Relaxed structures: La3Au2Si4

In La3Au2Si4, every Si atom was replaced by Sn or Pb. Each began in the structure of La3Au2Si4, and the atoms and the lattice relaxed within its symmetry.

La3Au2Si4 (C2/m), relaxed in PBEsol (our DFT code):
{"group": "C2/m", "cell": {"a": 11.256, "b": 4.25, "c": 8.437, "beta": 99.8}, "sites": [["Au", "4i", 0.1127, 0.5, 0.2799], ["La", "2a", 0, 0, 0], ["La", "4i", 0.1636, 0.5, 0.6701], ["Si", "4i", 0.0539, 0, 0.3908], ["Si", "4i", 0.2229, 0.5, 0.0533]]}

La3Au2Si4 (C2/m), relaxed in r2SCAN+SOC (our DFT code):
{"group": "C2/m", "cell": {"a": 11.42, "b": 4.273, "c": 8.506, "beta": 98.71}, "sites": [["Au", "4i", 0.112, 0.5, 0.2796], ["La", "2a", 0, 0, 0], ["La", "4i", 0.1639, 0.5, 0.6697], ["Si", "4i", 0.0539, 0, 0.3902], ["Si", "4i", 0.2221, 0.5, 0.0532]]}

La3Au2Si4 (C2/m), relaxed in HSE06 (our DFT code):
{"group": "C2/m", "cell": {"a": 11.366, "b": 4.284, "c": 8.495, "beta": 99.3}, "sites": [["Au", "4i", 0.1126, 0.5, 0.2799], ["La", "2a", 0, 0, 0], ["La", "4i", 0.1632, 0.5, 0.6703], ["Si", "4i", 0.0543, 0, 0.391], ["Si", "4i", 0.2219, 0.5, 0.0523]]}

La3Au2Si4 (C2/m), relaxed in HSEsol (our DFT code):
{"group": "C2/m", "cell": {"a": 11.282, "b": 4.248, "c": 8.439, "beta": 99.41}, "sites": [["Au", "4i", 0.1127, 0.5, 0.2803], ["La", "2a", 0, 0, 0], ["La", "4i", 0.1633, 0.5, 0.6699], ["Si", "4i", 0.0537, 0, 0.3902], ["Si", "4i", 0.2217, 0.5, 0.053]]}

La3Au2Si4 (C2/m), relaxed in vdW-DF-cx (SIESTA):
{"group": "C2/m", "cell": {"a": 11.283, "b": 4.296, "c": 8.486, "beta": 100.4}, "sites": [["Au", "4i", 0.1127, 0.5, 0.2794], ["La", "2a", 0, 0, 0], ["La", "4i", 0.1644, 0.5, 0.6699], ["Si", "4i", 0.0545, 0, 0.3919], ["Si", "4i", 0.2227, 0.5, 0.0514]]}

La3Au2Sn4 (C2/m), relaxed in PBEsol (our DFT code):
{"group": "C2/m", "cell": {"a": 11.815, "b": 4.695, "c": 9.043, "beta": 104.92}, "sites": [["Au", "4i", 0.0831, 0.5, 0.2604], ["La", "2a", 0, 0, 0], ["La", "4i", 0.161, 0.5, 0.6654], ["Sn", "4i", 0.0777, 0, 0.4028], ["Sn", "4i", 0.2298, 0.5, 0.0779]]}

La3Au2Sn4 (C2/m), relaxed in HSE06 (our DFT code):
{"group": "C2/m", "cell": {"a": 11.997, "b": 4.72, "c": 9.125, "beta": 103.79}, "sites": [["Au", "4i", 0.0865, 0.5, 0.2645], ["La", "2a", 0, 0, 0], ["La", "4i", 0.1608, 0.5, 0.6664], ["Sn", "4i", 0.0754, 0, 0.4006], ["Sn", "4i", 0.2258, 0.5, 0.0736]]}

La3Au2Sn4 (C2/m), relaxed in HSEsol (our DFT code):
{"group": "C2/m", "cell": {"a": 11.844, "b": 4.681, "c": 9.041, "beta": 104.14}, "sites": [["Au", "4i", 0.0884, 0.5, 0.2659], ["La", "2a", 0, 0, 0], ["La", "4i", 0.1612, 0.5, 0.6663], ["Sn", "4i", 0.075, 0, 0.4004], ["Sn", "4i", 0.2255, 0.5, 0.0728]]}

La3Au2Pb4 (C2/m), relaxed in PBEsol (our DFT code):
{"group": "C2/m", "cell": {"a": 12.045, "b": 4.838, "c": 9.159, "beta": 107.3}, "sites": [["Au", "4i", 0.0607, 0.5, 0.2428], ["La", "2a", 0, 0, 0], ["La", "4i", 0.1592, 0.5, 0.6619], ["Pb", "4i", 0.0862, 0, 0.4076], ["Pb", "4i", 0.2331, 0.5, 0.0902]]}

La3Au2Pb4 (C2/m), relaxed in r2SCAN+SOC (our DFT code):
{"group": "C2/m", "cell": {"a": 12.389, "b": 4.787, "c": 9.25, "beta": 103.78}, "sites": [["Au", "4i", 0.0623, 0.5, 0.2439], ["La", "2a", 0, 0, 0], ["La", "4i", 0.155, 0.5, 0.6643], ["Pb", "4i", 0.0874, 0, 0.4068], ["Pb", "4i", 0.2344, 0.5, 0.0928]]}

La3Au2Pb4 (C2/m), relaxed in HSE06 (our DFT code):
{"group": "C2/m", "cell": {"a": 12.295, "b": 4.818, "c": 9.265, "beta": 104.86}, "sites": [["Au", "4i", 0.0656, 0.5, 0.2464], ["La", "2a", 0, 0, 0], ["La", "4i", 0.157, 0.5, 0.6629], ["Pb", "4i", 0.0853, 0, 0.4061], ["Pb", "4i", 0.2344, 0.5, 0.0908]]}

La3Au2Pb4 (C2/m), relaxed in HSEsol (our DFT code):
{"group": "C2/m", "cell": {"a": 12.106, "b": 4.778, "c": 9.164, "beta": 105.27}, "sites": [["Au", "4i", 0.0675, 0.5, 0.2475], ["La", "2a", 0, 0, 0], ["La", "4i", 0.1578, 0.5, 0.6624], ["Pb", "4i", 0.0851, 0, 0.4063], ["Pb", "4i", 0.2354, 0.5, 0.0907]]}
